Relaxed structures: LiScPb2O6

In LiScPb2O6, every Pb atom was replaced by Zr, Sn or Hf. Each began in the structure of LiScPb2O6, and the atoms and the lattice relaxed within its symmetry.

LiScPb2O6 (R3), relaxed in PBEsol (VASP):
{"group": "R3", "cell": {"a": 5.465, "c": 14.568}, "sites": [["Li", "3a", 0, 0, 0.9996], ["O", "9b", 0.0349, 0.3561, 0.5533], ["O", "9b", 0.0459, 0.6744, 0.0572], ["Pb", "3a", 0, 0, 0.2814], ["Pb", "3a", 0, 0, 0.7805], ["Sc", "3a", 0, 0, 0.4932]]}

LiScPb2O6 (R3), relaxed in r2SCAN (VASP):
{"group": "R3", "cell": {"a": 5.469, "c": 14.595}, "sites": [["Li", "3a", 0, 0, 0.9986], ["O", "9b", 0.0338, 0.3567, 0.5535], ["O", "9b", 0.044, 0.6731, 0.0571], ["Pb", "3a", 0, 0, 0.2818], ["Pb", "3a", 0, 0, 0.7808], ["Sc", "3a", 0, 0, 0.4931]]}

LiScPb2O6 (R3), relaxed in N12-SX (VASP):
{"group": "R3", "cell": {"a": 5.454, "c": 14.598}, "sites": [["Li", "3a", 0, 0, 0.0043], ["O", "9b", 0.0285, 0.3548, 0.5519], ["O", "9b", 0.0419, 0.6673, 0.0568], ["Pb", "3a", 0, 0, 0.2818], ["Pb", "3a", 0, 0, 0.7817], ["Sc", "3a", 0, 0, 0.4924]]}

LiScPb2O6 (R3), relaxed in HSE06 (VASP):
{"group": "R3", "cell": {"a": 5.446, "c": 14.59}, "sites": [["Li", "3a", 0, 0, 0.0048], ["O", "9b", 0.0009, 0.7082, 0.3897], ["O", "9b", 0.0278, 0.356, 0.5516], ["Pb", "3a", 0, 0, 0.2824], ["Pb", "3a", 0, 0, 0.7826], ["Sc", "3a", 0, 0, 0.4924]]}

LiScPb2O6 (R3), relaxed in vdW-DF (SIESTA):
{"group": "R3", "cell": {"a": 5.628, "c": 14.993}, "sites": [["Li", "3a", 0, 0, 0.0008], ["O", "9b", 0.0147, 0.717, 0.6083], ["O", "9b", 0.0167, 0.3718, 0.7791], ["Pb", "3a", 0, 0, 0.222], ["Pb", "3a", 0, 0, 0.7212], ["Sc", "3a", 0, 0, 0.5077]]}

LiScZr2O6 (R3), relaxed in r2SCAN (VASP):
{"group": "R3", "cell": {"a": 5.368, "c": 14.404}, "sites": [["Li", "3a", 0, 0, 0.9915], ["O", "9b", 0.0272, 0.3508, 0.7832], ["O", "9b", 0.0522, 0.6899, 0.2786], ["Sc", "3a", 0, 0, 0.506], ["Zr", "3a", 0, 0, 0.2151], ["Zr", "3a", 0, 0, 0.7158]]}

LiScZr2O6 (R3), relaxed in N12-SX (VASP):
{"group": "R3", "cell": {"a": 5.36, "c": 14.393}, "sites": [["Li", "3a", 0, 0, 0.0106], ["O", "9b", 0.0107, 0.3176, 0.8826], ["O", "9b", 0.0257, 0.7216, 0.3881], ["Sc", "3a", 0, 0, 0.4937], ["Zr", "3a", 0, 0, 0.2845], ["Zr", "3a", 0, 0, 0.7856]]}

LiScZr2O6 (R3), relaxed in HSE06 (VASP):
{"group": "R3", "cell": {"a": 5.361, "c": 14.394}, "sites": [["Li", "3a", 0, 0, 0.9892], ["O", "9b", 0.0268, 0.3488, 0.784], ["O", "9b", 0.055, 0.693, 0.2787], ["Sc", "3a", 0, 0, 0.5064], ["Zr", "3a", 0, 0, 0.2144], ["Zr", "3a", 0, 0, 0.7157]]}

LiScZr2O6 (R3), relaxed in vdW-DF (SIESTA):
{"group": "R3", "cell": {"a": 5.443, "c": 14.656}, "sites": [["Li", "3a", 0, 0, 0.0115], ["O", "9b", 0.01, 0.3191, 0.8829], ["O", "9b", 0.0257, 0.7198, 0.388], ["Sc", "3a", 0, 0, 0.4937], ["Zr", "3a", 0, 0, 0.2838], ["Zr", "3a", 0, 0, 0.7847]]}

LiScSn2O6 (R3), relaxed in PBEsol (VASP):
{"group": "R3", "cell": {"a": 5.312, "c": 14.131}, "sites": [["Li", "3a", 0, 0, 0.0062], ["O", "9b", 0.0129, 0.3127, 0.8833], ["O", "9b", 0.0166, 0.7144, 0.3873], ["Sc", "3a", 0, 0, 0.496], ["Sn", "3a", 0, 0, 0.2863], ["Sn", "3a", 0, 0, 0.7857]]}

LiScSn2O6 (R3), relaxed in N12-SX (VASP):
{"group": "R3", "cell": {"a": 5.302, "c": 14.157}, "sites": [["Li", "3a", 0, 0, 0.0087], ["O", "9b", 0.0159, 0.3162, 0.8825], ["O", "9b", 0.0214, 0.7171, 0.3871], ["Sc", "3a", 0, 0, 0.4952], ["Sn", "3a", 0, 0, 0.2866], ["Sn", "3a", 0, 0, 0.7868]]}

LiScSn2O6 (R3), relaxed in vdW-DF (SIESTA):
{"group": "R3", "cell": {"a": 5.444, "c": 14.506}, "sites": [["Li", "3a", 0, 0, 0.0054], ["O", "9b", 0.0051, 0.3101, 0.8842], ["O", "9b", 0.0105, 0.7113, 0.3882], ["Sc", "3a", 0, 0, 0.4947], ["Sn", "3a", 0, 0, 0.2846], ["Sn", "3a", 0, 0, 0.7841]]}

LiScHf2O6 (R3), relaxed in r2SCAN (VASP):
{"group": "R3", "cell": {"a": 5.328, "c": 14.275}, "sites": [["Hf", "3a", 0, 0, 0.2859], ["Hf", "3a", 0, 0, 0.7865], ["Li", "3a", 0, 0, 0.009], ["O", "9b", 0.0155, 0.3647, 0.5494], ["O", "9b", 0.0263, 0.6379, 0.0538], ["Sc", "3a", 0, 0, 0.4952]]}

LiScHf2O6 (R3), relaxed in N12-SX (VASP):
{"group": "R3", "cell": {"a": 5.334, "c": 14.31}, "sites": [["Hf", "3a", 0, 0, 0.2131], ["Hf", "3a", 0, 0, 0.7143], ["Li", "3a", 0, 0, 0.9887], ["O", "9b", 0.0292, 0.3482, 0.7847], ["O", "9b", 0.0565, 0.6955, 0.2794], ["Sc", "3a", 0, 0, 0.5057]]}

LiScHf2O6 (R3), relaxed in HSE06 (VASP):
{"group": "R3", "cell": {"a": 5.326, "c": 14.281}, "sites": [["Hf", "3a", 0, 0, 0.2858], ["Hf", "3a", 0, 0, 0.787], ["Li", "3a", 0, 0, 0.0114], ["O", "9b", 0.0142, 0.3638, 0.5487], ["O", "9b", 0.0265, 0.636, 0.0538], ["Sc", "3a", 0, 0, 0.4945]]}

LiScHf2O6 (R3), relaxed in vdW-DF (SIESTA):
{"group": "R3", "cell": {"a": 5.411, "c": 14.566}, "sites": [["Hf", "3a", 0, 0, 0.214], ["Hf", "3a", 0, 0, 0.7148], ["Li", "3a", 0, 0, 0.9877], ["O", "9b", 0.0275, 0.3467, 0.7844], ["O", "9b", 0.0549, 0.6959, 0.2795], ["Sc", "3a", 0, 0, 0.5056]]}

LiScHf2O6 (R3), held on the lattice of LiScPb2O6, relaxed in PBEsol (VASP):
{"group": "R3", "cell": {"a": 5.465, "c": 14.568}, "sites": [["Hf", "3a", 0, 0, 0.2113], ["Hf", "3a", 0, 0, 0.7152], ["Li", "3a", 0, 0, 0.9766], ["O", "9b", 0.0276, 0.3388, 0.7879], ["O", "9b", 0.0719, 0.7136, 0.2798], ["Sc", "3a", 0, 0, 0.5076]]}

LiScHf2O6 (R3), held on the lattice of LiScPb2O6, relaxed in r2SCAN (VASP):
{"group": "R3", "cell": {"a": 5.468, "c": 14.598}, "sites": [["Hf", "3a", 0, 0, 0.2849], ["Hf", "3a", 0, 0, 0.7882], ["Li", "3a", 0, 0, 0.0209], ["O", "9b", 0.006, 0.362, 0.5461], ["O", "9b", 0.0243, 0.6215, 0.0537], ["Sc", "3a", 0, 0, 0.4927]]}

LiScHf2O6 (R3), held on the lattice of LiScPb2O6, relaxed in N12-SX (VASP):
{"group": "R3", "cell": {"a": 5.454, "c": 14.603}, "sites": [["Hf", "3a", 0, 0, 0.2846], ["Hf", "3a", 0, 0, 0.7884], ["Li", "3a", 0, 0, 0.0262], ["O", "9b", 0.0052, 0.3595, 0.5449], ["O", "9b", 0.0258, 0.6243, 0.0535], ["Sc", "3a", 0, 0, 0.4917]]}

LiScHf2O6 (R3), held on the lattice of LiScPb2O6, relaxed in HSE06 (VASP):
{"group": "R3", "cell": {"a": 5.446, "c": 14.589}, "sites": [["Hf", "3a", 0, 0, 0.2847], ["Hf", "3a", 0, 0, 0.7884], ["Li", "3a", 0, 0, 0.0249], ["O", "9b", 0.0051, 0.361, 0.5453], ["O", "9b", 0.0247, 0.6221, 0.0535], ["Sc", "3a", 0, 0, 0.492]]}

LiScHf2O6 (R3), held on the lattice of LiScPb2O6, relaxed in vdW-DF (SIESTA):
{"group": "R3", "cell": {"a": 5.628, "c": 14.992}, "sites": [["Hf", "3a", 0, 0, 0.2822], ["Hf", "3a", 0, 0, 0.787], ["Li", "3a", 0, 0, 0.0303], ["O", "9b", 0.023, 0.6159, 0.0542], ["O", "9b", 0.0243, 0.3341, 0.8778], ["Sc", "3a", 0, 0, 0.4907]]}
